Relaxed structures: H2NiO2

Sheets with different numbers of (0001) layers were taken from layered H2NiO2, stacked as in the bulk. Each sheet stands free in vacuum, and its atoms and in-plane lattice relaxed.

A sheet of H2NiO2 (P-3m1), 1 layer, spin-polarized, relaxed in LDA (SIESTA):
5
Lattice="3.0283 0 0 -1.5141 2.6225 0 0 0 16.9546" pbc="T T F"
H 1.514 0.874 6.51
O 1.514 0.874 7.491
Ni 0 0 8.477
O 0 1.748 9.464
H 0 1.748 10.444

A sheet of H2NiO2 (P-3m1), 2 layers, spin-polarized, relaxed in LDA (SIESTA):
10
Lattice="3.0507 0 0 -1.5254 2.642 0 0 0 21.3992" pbc="T T F"
H 1.525 0.881 6.655
O 1.525 0.881 7.636
Ni 0 0 8.611
O 0 1.761 9.598
H 0 1.761 10.593
H 1.525 0.881 10.806
O 1.525 0.881 11.802
Ni 0 0 12.788
O 0 1.761 13.763
H 0 1.761 14.744

A sheet of H2NiO2 (P-3m1), 4 layers, spin-polarized, relaxed in r2SCAN+rVV10 (VASP):
20
Lattice="3.1056 0 0 -1.5528 2.6896 0 0 0 30.2884" pbc="T T F"
H 1.553 0.897 6.471
O 1.553 0.897 7.434
Ni 0 0 8.439
O 0 1.793 9.453
H 0 1.793 10.421
H 1.553 0.897 10.929
O 1.553 0.897 11.897
Ni 0 0 12.91
O 0 1.793 13.923
H 0 1.793 14.891
H 1.553 0.897 15.398
O 1.553 0.897 16.366
Ni 0 0 17.379
O 0 1.793 18.391
H 0 1.793 19.359
H 1.553 0.897 19.868
O 1.553 0.897 20.836
Ni 0 0 21.849
O 0 1.793 22.854
H 0 1.793 23.817

A sheet of H2NiO2 (P-3m1), 4 layers, spin-polarized, relaxed in rev-vdW-DF2 (VASP):
20
Lattice="3.134 0 0 -1.567 2.7142 0 0 0 30.2884" pbc="T T F"
H 1.567 0.905 6.461
O 1.567 0.905 7.435
Ni 0 0 8.429
O 0 1.809 9.432
H 0 1.809 10.412
H 1.567 0.905 10.927
O 1.567 0.905 11.906
Ni 0 0 12.908
O 0 1.809 13.91
H 0 1.809 14.89
H 1.567 0.905 15.399
O 1.567 0.905 16.378
Ni 0 0 17.38
O 0 1.809 18.382
H 0 1.809 19.362
H 1.567 0.905 19.876
O 1.567 0.905 20.856
Ni 0 0 21.86
O 0 1.809 22.853
H 0 1.809 23.827

A sheet of H2NiO2 (P-3m1), 4 layers, spin-polarized, relaxed in LDA (SIESTA):
20
Lattice="3.0603 0 0 -1.5301 2.6503 0 0 0 30.2884" pbc="T T F"
H 1.53 0.883 6.937
O 1.53 0.883 7.918
Ni 0 0 8.89
O 0 1.767 9.872
H 0 1.767 10.867
H 1.53 0.883 11.08
O 1.53 0.883 12.075
Ni 0 0 13.058
O 0 1.767 14.041
H 0 1.767 15.036
H 1.53 0.883 15.253
O 1.53 0.883 16.248
Ni 0 0 17.231
O 0 1.767 18.213
H 0 1.767 19.209
H 1.53 0.883 19.421
O 1.53 0.883 20.417
Ni 0 0 21.399
O 0 1.767 22.37
H 0 1.767 23.351
